Monoclinic Ti2RhNi3Al2 from first principles

This crystal was derived from Ti2RhCo3Al2 (P2/m; itself made from TiCo3 by substitution) by replacing Co by Ni.

The geometry is from r2SCAN (VASP, 500 eV cutoff) under symmetry constraints. Values from PBEsol (VASP) and the machine-learned potential MACE-MPA-0 follow a separate relaxation.

Computing times, on virtual CPUs of a shared Intel Xeon server
Method | k-points | One run
r2SCAN (VASP) | 8×10×8 | 3.1 min on 12 CPUs
PBEsol (VASP) | 8×10×8 | 3.6 min on 2 CPUs
MACE-MPA-0 | n/a | under 1 s on 1 CPU
One run is the wall time to compute the 8-atom cell from scratch, at fixed geometry with those k-points, plus any analysis of its bands, orbitals and charges, which differs between methods.

The properties listed below are for a state with no moment on Ni. The density of states is a broadened average over interpolated bands, and can be 20% or more from the value at the Fermi level itself.

Monoclinic, P2/m (No. 10), with a = 5.286 Å, b = 3.687 Å, c = 5.407 Å, β = 90.5°
Al 1e (1/2, 1/2, 0), 1h (1/2, 1/2, 1/2)
Ti 2m (0.201, 0, 0.253)
Ni 2m (0.716, 0, 0.254), 1f (0, 1/2, 1/2)
Rh 1b (0, 1/2, 0)

Property | Method and value
Formation energy (eV/atom) | r2SCAN gives −0.522, PBEsol gives −0.515, MACE-MPA-0 gives −0.529
Volume per atom (Å³) | r2SCAN gives 13.17, PBEsol gives 13.00, MACE-MPA-0 gives 13.37
Bulk modulus (GPa) | MACE-MPA-0 gives 162
Density of states at E_F (states/eV per atom) | r2SCAN gives 0.72, PBEsol gives 0.78

It has no band gap in r2SCAN, and the states at the Fermi level are mainly Ni d and Ti d.

At 0 K, MACE-MPA-0 finds no imaginary vibration in a supercell of 64 atoms.